Relaxed structures: Pb4CdS4Te

A uniaxial stress strained Pb4CdS4Te along [100]. Positive strain is tensile. Indices refer to the conventional cell of the ordered crystal (I4/m). The atoms and the rest of the lattice relaxed, so that the only stress is the imposed one.

Pb4CdS4Te (I4/m), relaxed in HSE06 (VASP):
{"group": "I4/m", "cell": {"a": 9.524, "c": 5.982}, "sites": [["Cd", "2b", 0, 0, 0.5], ["Pb", "8h", 0.117, 0.6886, 0], ["S", "8h", 0.1054, 0.7241, 0.5], ["Te", "2a", 0, 0, 0]]}

Pb4CdS4Te (I4/m), -0.5% uniaxial strain along [100], relaxed in HSE06 (VASP):
{"group": "C2/m", "cell": {"a": 13.411, "b": 5.985, "c": 9.476, "beta": 134.63}, "sites": [["Cd", "2b", 0, 0.5, 0], ["Pb", "4i", 0.1173, 0, 0.4291], ["Pb", "4i", 0.1888, 0.5, 0.8048], ["S", "4i", 0.106, 0.5, 0.3836], ["S", "4i", 0.2254, 0, 0.8301], ["Te", "2a", 0, 0, 0]]}

Pb4CdS4Te (I4/m), -0.5% uniaxial strain along [100], relaxed in PBEsol (VASP):
{"group": "C2/m", "cell": {"a": 13.244, "b": 5.899, "c": 9.356, "beta": 134.64}, "sites": [["Cd", "2b", 0, 0.5, 0], ["Pb", "4i", 0.1114, 0, 0.4254], ["Pb", "4i", 0.1862, 0.5, 0.7971], ["S", "4i", 0.1042, 0.5, 0.3846], ["S", "4i", 0.2207, 0, 0.8244], ["Te", "2a", 0, 0, 0]]}

Pb4CdS4Te (I4/m), -0.5% uniaxial strain along [100], relaxed in r2SCAN (VASP):
{"group": "C2/m", "cell": {"a": 13.429, "b": 5.98, "c": 9.485, "beta": 134.66}, "sites": [["Cd", "2b", 0, 0.5, 0], ["Pb", "4i", 0.1152, 0, 0.4279], ["Pb", "4i", 0.1878, 0.5, 0.8021], ["S", "4i", 0.1052, 0.5, 0.3832], ["S", "4i", 0.2236, 0, 0.828], ["Te", "2a", 0, 0, 0]]}

Pb4CdS4Te (I4/m), +0.5% uniaxial strain along [100], relaxed in HSE06 (VASP):
{"group": "C2/m", "cell": {"a": 13.457, "b": 5.98, "c": 9.506, "beta": 134.67}, "sites": [["Cd", "2b", 0, 0.5, 0], ["Pb", "4i", 0.118, 0, 0.4296], ["Pb", "4i", 0.1891, 0.5, 0.8058], ["S", "4i", 0.106, 0.5, 0.3832], ["S", "4i", 0.2257, 0, 0.8304], ["Te", "2a", 0, 0, 0]]}

Pb4CdS4Te (I4/m), +0.5% uniaxial strain along [100], relaxed in PBEsol (VASP):
{"group": "C2/m", "cell": {"a": 13.282, "b": 5.894, "c": 9.383, "beta": 134.65}, "sites": [["Cd", "2b", 0, 0.5, 0], ["Pb", "4i", 0.1121, 0, 0.426], ["Pb", "4i", 0.1865, 0.5, 0.798], ["S", "4i", 0.104, 0.5, 0.3846], ["S", "4i", 0.2208, 0, 0.8242], ["Te", "2a", 0, 0, 0]]}

Pb4CdS4Te (I4/m), +0.5% uniaxial strain along [100], relaxed in r2SCAN (VASP):
{"group": "C2/m", "cell": {"a": 13.468, "b": 5.974, "c": 9.513, "beta": 134.66}, "sites": [["Cd", "2b", 0, 0.5, 0], ["Pb", "4i", 0.1161, 0, 0.4286], ["Pb", "4i", 0.1881, 0.5, 0.803], ["S", "4i", 0.1053, 0.5, 0.3835], ["S", "4i", 0.2241, 0, 0.8284], ["Te", "2a", 0, 0, 0]]}

Pb4CdS4Te (I4/m), +1% uniaxial strain along [100], relaxed in HSE06 (VASP):
{"group": "C2/m", "cell": {"a": 13.444, "b": 5.978, "c": 9.488, "beta": 134.32}, "sites": [["Cd", "2b", 0, 0.5, 0], ["Pb", "4i", 0.1192, 0, 0.4309], ["Pb", "4i", 0.1897, 0.5, 0.8059], ["S", "4i", 0.1066, 0.5, 0.3852], ["S", "4i", 0.2275, 0, 0.8315], ["Te", "2a", 0, 0, 0]]}

Pb4CdS4Te (I4/m), +1% uniaxial strain along [100], relaxed in PBEsol (VASP):
{"group": "C2/m", "cell": {"a": 13.264, "b": 5.892, "c": 9.363, "beta": 134.28}, "sites": [["Cd", "2b", 0, 0.5, 0], ["Pb", "4i", 0.1129, 0, 0.4268], ["Pb", "4i", 0.1868, 0.5, 0.7982], ["S", "4i", 0.1043, 0.5, 0.3858], ["S", "4i", 0.2218, 0, 0.8248], ["Te", "2a", 0, 0, 0]]}

Pb4CdS4Te (I4/m), +1% uniaxial strain along [100], relaxed in r2SCAN (VASP):
{"group": "C2/m", "cell": {"a": 13.457, "b": 5.972, "c": 9.496, "beta": 134.32}, "sites": [["Cd", "2b", 0, 0.5, 0], ["Pb", "4i", 0.1171, 0, 0.4297], ["Pb", "4i", 0.1886, 0.5, 0.8033], ["S", "4i", 0.1057, 0.5, 0.385], ["S", "4i", 0.2255, 0, 0.8292], ["Te", "2a", 0, 0, 0]]}

Pb4CdS4Te (I4/m), +1% uniaxial strain along [100], other dimensions held, relaxed in HSE06 (VASP):
{"group": "C2/m", "cell": {"a": 13.535, "b": 5.982, "c": 9.523, "beta": 134.71}, "sites": [["Cd", "2b", 0, 0.5, 0], ["Pb", "4i", 0.1192, 0, 0.8081], ["Pb", "4i", 0.1896, 0.5, 0.5722], ["S", "4i", 0.1056, 0.5, 0.8298], ["S", "4i", 0.2255, 0, 0.6204], ["Te", "2a", 0, 0, 0]]}

Pb4CdS4Te (I4/m), +1% uniaxial strain along [100], other dimensions held, relaxed in PBEsol (VASP):
{"group": "C2/m", "cell": {"a": 13.364, "b": 5.896, "c": 9.403, "beta": 134.71}, "sites": [["Cd", "2b", 0, 0.5, 0], ["Pb", "4i", 0.1132, 0, 0.7997], ["Pb", "4i", 0.1868, 0.5, 0.5747], ["S", "4i", 0.1033, 0.5, 0.8239], ["S", "4i", 0.2199, 0, 0.6162], ["Te", "2a", 0, 0, 0]]}

Pb4CdS4Te (I4/m), +1% uniaxial strain along [100], other dimensions held, relaxed in r2SCAN (VASP):
{"group": "C2/m", "cell": {"a": 13.549, "b": 5.977, "c": 9.533, "beta": 134.71}, "sites": [["Cd", "2b", 0, 0.5, 0], ["Pb", "4i", 0.1172, 0, 0.8052], ["Pb", "4i", 0.1885, 0.5, 0.5728], ["S", "4i", 0.1047, 0.5, 0.8278], ["S", "4i", 0.2236, 0, 0.6191], ["Te", "2a", 0, 0, 0]]}
